Crystal record: GaB3N2Sb2 (Imm2)

This crystal was modelled from GaB3N2P2 (Imm2; itself made from BN by substitution) by replacing P by Sb.

How was it computed?
r2SCAN+D3(BJ): meta-GGA DFT (VASP), gave the structure

Computing times, on virtual CPUs of a shared Intel Xeon server
Method | k-points | One run
r2SCAN+D3(BJ) (VASP) | 12×12×12 | 4.6 min on 4 CPUs
r2SCAN+D4 (VASP) | 12×12×12 | 10 min on 2 CPUs
HSE06+D3(BJ) (VASP) | 7×7×7 | 62 min on 16 CPUs
One run is the wall time to compute the 8-atom cell from scratch, at fixed geometry with those k-points, plus any analysis of its bands, orbitals and charges, which differs between methods.

The cell's proportions changed by 42% as it relaxed. A machine-learned potential finds that this structure, once disturbed, distorts and gains at least 274 meV per atom. The density of states is a broadened average over interpolated bands, and can be 20% or more from the value at the Fermi level itself.

Where are the atoms?
The crystal is orthorhombic (Imm2). Its primitive cell in POSCAR format:
GaB3N2Sb2
1.0
-2.9024 0 0
0 0 -4.8448
1.4512 -9.381 -2.4224
B N Sb Ga
3 2 2 1
Direct
0.2136 0.7051 0.4272
0.5 0.8339 0
0.7864 0.1323 0.5728
0 0.7028 0
0.5 0.1211 0
0.1843 0.236 0.3685
0.8157 0.6045 0.6315
0 0.3309 0

What is known of its stability?
In r2SCAN+D3(BJ) it is unstable against its elements.

What does the calculation predict?
Formation energy (eV/atom): r2SCAN+D3(BJ) gives 0.426
Volume per atom (Å³): r2SCAN+D3(BJ) gives 16.49
Density of states at E_F (states/eV per atom): r2SCAN+D3(BJ) gives 0.19

It has no band gap in r2SCAN+D3(BJ), and the states at the Fermi level are mainly B p and Sb p.